Relaxed structures: Pd13In3

In Pd13In3, one In atom in 6 (next to 1 In and 11 Pd) was replaced by Zn, Ga or Cd. All runs used one cell of 32 atoms, in which the atoms and the lattice relaxed.

Pd13In3 (Amm2), relaxed in HISS:
{"group": "Amm2", "cell": {"a": 8.186, "b": 7.498, "c": 8.208}, "sites": [["In", "2b", 0.5, 0, 0.5467], ["In", "4c", 0.235, 0, 0.2416], ["Pd", "2a", 0, 0, 0.0008], ["Pd", "2a", 0, 0, 0.5042], ["Pd", "2b", 0.5, 0, 0.9985], ["Pd", "4c", 0.2521, 0, 0.7636], ["Pd", "4d", 0, 0.2461, 0.7538], ["Pd", "4e", 0.5, 0.2222, 0.268], ["Pd", "8f", 0.2523, 0.2406, 0.5047]]}

Pd13In3 (Amm2), relaxed in HSE06:
{"group": "Amm2", "cell": {"a": 8.184, "b": 7.54, "c": 8.19}, "sites": [["In", "2b", 0.5, 0, 0.5447], ["In", "4c", 0.236, 0, 0.2422], ["Pd", "2a", 0, 0, 0.0005], ["Pd", "2a", 0, 0, 0.5056], ["Pd", "2b", 0.5, 0, 0.9985], ["Pd", "4c", 0.2511, 0, 0.7635], ["Pd", "4d", 0, 0.246, 0.7542], ["Pd", "4e", 0.5, 0.225, 0.2675], ["Pd", "8f", 0.2516, 0.2415, 0.5047]]}

Zn substituting for In (next to 1 In and 11 Pd) in Pd13In3 (Amm2), 1 in 6, relaxed in r2SCAN:
32
Lattice="0 7.5767 0 0.0177 0 -8.1021 -8.1142 0 0.0177" pbc="T T T"
Pd -8.07 0 -8.056
Pd -2.01 1.949 -8.055
Pd -2.01 5.628 -8.055
Pd -6.053 1.9 -8.012
Pd -8.07 3.788 -8
Pd -6.053 5.676 -8.012
In -4.045 3.788 -7.75
Zn -6.183 0 -6.106
In -1.921 0 -6.127
Pd -8.063 1.88 -6.015
Pd -6.074 3.788 -5.96
Pd -2.001 3.788 -5.971
Pd -8.063 5.697 -6.015
Pd -4.09 1.691 -5.944
Pd -4.09 5.886 -5.944
Pd -4.054 3.788 -4.078
Pd -8.095 0 -3.977
Pd -6.08 1.827 -4.019
Pd -2.032 1.836 -4.02
Pd -8.104 3.788 -4.04
Pd -6.08 5.75 -4.019
Pd -2.032 5.741 -4.02
In -4.072 0 -3.737
In -6.182 3.788 -2.055
In -1.924 3.788 -2.077
Pd -8.107 1.863 -1.961
Pd -8.107 5.714 -1.961
Pd -6.079 0 -1.908
Pd -2.029 0 -1.917
Pd -4.06 2.058 -1.886
Pd -4.06 5.519 -1.886
Pd -4.058 0 -0.01

Zn substituting for In (next to 1 In and 11 Pd) in Pd13In3 (Amm2), 1 in 6, relaxed in PBEsol:
32
Lattice="0 7.5889 0 0.0137 0 -8.0078 -8.0078 0 0.0136" pbc="T T T"
Pd -7.968 0 -7.966
Pd -1.982 1.94 -7.961
Pd -1.982 5.649 -7.961
Pd -5.986 1.897 -7.921
Pd -7.971 3.794 -7.903
Pd -5.986 5.692 -7.921
In -3.995 3.794 -7.691
Zn -6.093 0 -6.03
In -1.907 0 -6.047
Pd -4.034 1.733 -5.883
Pd -7.962 1.885 -5.946
Pd -6.005 3.794 -5.896
Pd -1.972 3.794 -5.905
Pd -7.962 5.704 -5.946
Pd -4.034 5.856 -5.883
Pd -6.008 1.838 -3.975
Pd -1.999 1.848 -3.971
Pd -7.999 3.794 -3.998
Pd -4.003 3.794 -4.023
Pd -1.999 5.741 -3.971
Pd -6.008 5.751 -3.975
Pd -7.989 0 -3.927
In -4.022 0 -3.725
In -6.092 3.794 -2.027
In -1.909 3.794 -2.043
Pd -6.008 0 -1.891
Pd -1.996 0 -1.898
Pd -8.001 1.865 -1.939
Pd -4.008 2.026 -1.873
Pd -4.008 5.563 -1.873
Pd -8.001 5.724 -1.939
Pd -4.011 0 0.001

Zn substituting for In (next to 1 In and 11 Pd) in Pd13In3 (Amm2), 1 in 6, relaxed in HSE06:
32
Lattice="0 7.5185 0 0.0255 0 -8.1348 -8.1741 0 0.0254" pbc="T T T"
Pd -8.127 0 -8.083
Pd -2.023 1.949 -8.09
Pd -2.023 5.57 -8.09
Pd -6.083 1.898 -8.044
Pd -8.118 3.759 -8.042
Pd -6.083 5.621 -8.044
In -4.071 3.759 -7.746
In -1.921 0 -6.164
Zn -6.232 0 -6.133
Pd -4.11 1.654 -5.955
Pd -8.121 1.869 -6.037
Pd -6.107 3.759 -5.977
Pd -2.019 3.759 -5.99
Pd -8.121 5.649 -6.037
Pd -4.11 5.865 -5.955
Pd -4.079 3.759 -4.089
Pd 0.012 3.759 -4.072
Pd -8.152 0 -3.999
Pd -6.114 1.807 -4.027
Pd -2.05 1.809 -4.034
Pd -6.114 5.711 -4.027
Pd -2.05 5.71 -4.034
In -4.099 0 -3.716
In -6.235 3.759 -2.067
In -1.927 3.759 -2.097
Pd -8.166 1.849 -1.966
Pd -8.166 5.67 -1.966
Pd -6.114 0 -1.908
Pd -2.05 0 -1.92
Pd -4.088 2.071 -1.881
Pd -4.088 5.447 -1.881
Pd -4.082 0 -0.009

Ga substituting for In (next to 1 In and 11 Pd) in Pd13In3 (Amm2), 1 in 6, relaxed in r2SCAN:
32
Lattice="0 7.5049 0 0.0141 0 -8.1606 -8.146 0 0.014" pbc="T T T"
Pd -8.109 0 -8.124
Pd -6.076 1.876 -8.07
Pd -2.019 1.935 -8.113
Pd -8.1 3.752 -8.062
Pd -6.076 5.629 -8.07
Pd -2.019 5.57 -8.113
In -4.062 3.752 -7.785
Ga -6.241 0 -6.183
In -1.935 0 -6.173
Pd -8.086 1.851 -6.06
Pd -8.086 5.654 -6.06
Pd -4.138 1.629 -5.986
Pd -6.099 3.752 -6.003
Pd -2.01 3.752 -6.016
Pd -4.138 5.876 -5.986
Pd -6.106 1.791 -4.053
Pd -2.045 1.825 -4.055
Pd -8.134 3.752 -4.075
Pd -4.078 3.752 -4.124
Pd -6.106 5.714 -4.053
Pd -2.045 5.68 -4.055
Pd 0.001 0 -4.013
In -4.068 0 -3.725
In -6.208 3.752 -2.081
In -1.924 3.752 -2.093
Pd -8.136 1.849 -1.979
Pd -8.136 5.655 -1.979
Pd -6.101 0 -1.924
Pd -2.027 0 -1.931
Pd -4.074 2.062 -1.898
Pd -4.074 5.443 -1.898
Pd -4.057 0 -0.039

Ga substituting for In (next to 1 In and 11 Pd) in Pd13In3 (Amm2), 1 in 6, relaxed in PBEsol:
32
Lattice="0 7.5121 0 0.011 0 -8.0655 -8.0463 0 0.011" pbc="T T T"
Pd -8.013 0 -8.032
Pd -6.013 1.876 -7.981
Pd -1.993 1.924 -8.017
Pd -8.01 3.756 -7.962
Pd -6.013 5.637 -7.981
Pd -1.993 5.588 -8.017
In -4.015 3.756 -7.725
Ga -6.154 0 -6.107
In -1.919 0 -6.091
Pd -7.993 1.858 -5.989
Pd -7.993 5.654 -5.989
Pd -4.079 1.67 -5.923
Pd -6.033 3.756 -5.937
Pd -1.983 3.756 -5.948
Pd -4.079 5.842 -5.923
Pd -4.028 3.756 -4.069
Pd 0.004 0 -3.959
Pd -6.037 1.802 -4.007
Pd -2.013 1.836 -4.005
Pd -8.035 3.756 -4.031
Pd -6.037 5.71 -4.007
Pd -2.013 5.676 -4.005
In -4.02 0 -3.713
In -6.124 3.756 -2.051
In -1.911 3.756 -2.059
Pd -8.038 1.849 -1.956
Pd -8.038 5.663 -1.956
Pd -6.034 0 -1.906
Pd -1.998 0 -1.91
Pd -4.025 2.03 -1.884
Pd -4.025 5.482 -1.884
Pd -4.017 0 -0.027

Ga substituting for In (next to 1 In and 11 Pd) in Pd13In3 (Amm2), 1 in 6, relaxed in HSE06:
32
Lattice="0 7.4371 0 0.0178 0 -8.2044 -8.1995 0 0.0177" pbc="T T T"
Pd -8.16 0 -8.164
Pd -2.032 1.931 -8.159
Pd -2.032 5.506 -8.159
Pd -6.103 1.864 -8.107
Pd -8.143 3.719 -8.121
Pd -6.103 5.573 -8.107
In -4.086 3.719 -7.795
Ga -6.296 0 -6.219
In -1.936 0 -6.22
Pd -8.136 1.835 -6.095
Pd -8.136 5.602 -6.095
Pd -4.163 1.588 -6.006
Pd -6.129 3.719 -6.031
Pd -2.028 3.719 -6.044
Pd -4.163 5.849 -6.006
Pd -0.002 0 -4.052
Pd -6.139 1.762 -4.075
Pd -2.066 1.797 -4.078
Pd -8.185 3.719 -4.091
Pd -4.106 3.719 -4.14
Pd -2.066 5.64 -4.078
Pd -6.139 5.675 -4.075
In -4.092 0 -3.712
In -6.259 3.719 -2.1
In -1.924 3.719 -2.117
Pd -8.188 1.83 -1.993
Pd -8.188 5.607 -1.993
Pd -6.129 0 -1.928
Pd -2.048 0 -1.939
Pd -4.101 2.071 -1.895
Pd -4.101 5.366 -1.895
Pd -4.076 0 -0.035

Cd substituting for In (next to 1 In and 11 Pd) in Pd13In3 (Amm2), 1 in 6, relaxed in r2SCAN:
32
Lattice="0 7.644 0 0.0088 0 -8.106 -8.1223 0 0.0088" pbc="T T T"
Pd 0.007 0 -8.103
Pd -6.076 1.966 -8.063
Pd -2.027 1.965 -8.068
Pd -6.076 5.678 -8.063
Pd -2.027 5.679 -8.068
Pd -8.111 3.822 -8.026
In -4.055 3.822 -7.781
Cd -6.165 0 -6.104
In -1.923 0 -6.131
Pd 0.001 1.94 -6.038
Pd -6.087 3.822 -5.968
Pd -2.022 3.822 -5.972
Pd 0.001 5.704 -6.038
Pd -4.041 1.775 -5.946
Pd -4.041 5.869 -5.946
Pd -4.053 3.822 -4.056
Pd 0 3.822 -4.051
Pd -8.113 0 -3.975
Pd -6.084 1.875 -3.999
Pd -2.032 1.852 -4.011
Pd -6.084 5.769 -3.999
Pd -2.032 5.792 -4.011
In -4.079 0 -3.748
In -6.189 3.822 -2.063
In -1.933 3.822 -2.078
Pd -0.001 1.882 -1.983
Pd -0.001 5.762 -1.983
Pd -6.089 0 -1.912
Pd -2.037 0 -1.923
Pd -4.059 2.059 -1.893
Pd -4.059 5.585 -1.893
Pd -4.059 0 -0.002

Cd substituting for In (next to 1 In and 11 Pd) in Pd13In3 (Amm2), 1 in 6, relaxed in PBEsol:
32
Lattice="0 7.6472 0 0.0076 0 -8.0152 -8.0159 0 0.0075" pbc="T T T"
Pd 0.008 0 -8.012
Pd -6.004 1.953 -7.969
Pd -1.994 1.955 -7.976
Pd -6.004 5.694 -7.969
Pd -1.994 5.692 -7.976
Pd -8.005 3.824 -7.927
In -4.002 3.824 -7.72
In -1.907 0 -6.053
Cd -6.077 0 -6.026
Pd 0.003 1.939 -5.967
Pd 0.003 5.708 -5.967
Pd -3.992 1.803 -5.887
Pd -6.015 3.824 -5.905
Pd -1.988 3.824 -5.908
Pd -3.992 5.844 -5.887
Pd -6.013 1.884 -3.956
Pd -2 1.863 -3.966
Pd -4.002 3.824 -4.008
Pd -0.001 3.824 -4.007
Pd -6.013 5.764 -3.956
Pd -2 5.784 -3.966
Pd -8.008 0 -3.923
In -4.027 0 -3.733
Pd -0.001 1.882 -1.958
In -6.101 3.824 -2.032
In -1.915 3.824 -2.046
Pd -0.001 5.765 -1.958
Pd -6.017 0 -1.895
Pd -2.002 0 -1.905
Pd -4.007 2.03 -1.879
Pd -4.007 5.617 -1.879
Pd -4.007 0 0.002

Cd substituting for In (next to 1 In and 11 Pd) in Pd13In3 (Amm2), 1 in 6, relaxed in HISS:
32
Lattice="0 7.5392 0 0.0154 0 -8.1546 -8.1909 0 0.0154" pbc="T T T"
Pd 0.009 0 -8.15
Pd -6.107 1.961 -8.114
Pd -2.052 1.958 -8.117
Pd 0.016 3.77 -8.111
Pd -6.107 5.578 -8.114
Pd -2.052 5.581 -8.117
In -4.085 3.77 -7.776
Cd -6.226 0 -6.152
In -1.917 0 -6.184
Pd 0.002 1.914 -6.083
Pd 0.002 5.625 -6.083
Pd -4.065 1.703 -5.965
Pd -6.118 3.77 -5.996
Pd -2.05 3.77 -6.002
Pd -4.065 5.836 -5.965
Pd -4.08 3.77 -4.078
Pd 0.001 3.77 -4.07
Pd -8.177 0 -4.018
Pd -6.118 1.838 -4.014
Pd -2.058 1.807 -4.033
Pd -6.118 5.701 -4.014
Pd -2.058 5.732 -4.033
In -4.11 0 -3.719
In -6.256 3.77 -2.085
In -1.933 3.77 -2.108
Pd -0.001 1.86 -2.004
Pd -0.001 5.68 -2.004
Pd -6.124 0 -1.917
Pd -2.069 0 -1.928
Pd -4.091 2.081 -1.889
Pd -4.091 5.459 -1.889
Pd -4.092 0 0

Cd substituting for In (next to 1 In and 11 Pd) in Pd13In3 (Amm2), 1 in 6, relaxed in HSE06:
32
Lattice="0 7.5865 0 0.0123 0 -8.1384 -8.1786 0 0.0123" pbc="T T T"
Pd 0.008 0 -8.136
Pd -6.107 1.964 -8.098
Pd -2.045 1.962 -8.101
Pd -8.165 3.793 -8.071
Pd -6.107 5.622 -8.098
Pd -2.045 5.624 -8.101
In -4.081 3.793 -7.78
In -1.923 0 -6.166
Cd -6.213 0 -6.136
Pd 0.001 1.927 -6.067
Pd 0.001 5.659 -6.067
Pd -4.063 1.734 -5.96
Pd -6.118 3.793 -5.987
Pd -2.042 3.793 -5.992
Pd -4.063 5.852 -5.96
Pd -4.077 3.793 -4.072
Pd 0 3.793 -4.065
Pd -8.167 0 -4.002
Pd -2.051 1.826 -4.026
Pd -6.117 1.855 -4.01
Pd -6.117 5.732 -4.01
Pd -2.051 5.76 -4.026
In -4.106 0 -3.731
In -6.241 3.793 -2.077
In -1.936 3.793 -2.098
Pd -0.002 1.869 -1.996
Pd -0.002 5.718 -1.996
Pd -6.123 0 -1.916
Pd -2.059 0 -1.927
Pd -4.086 2.072 -1.892
Pd -4.086 5.514 -1.892
Pd -4.086 0 -0.002
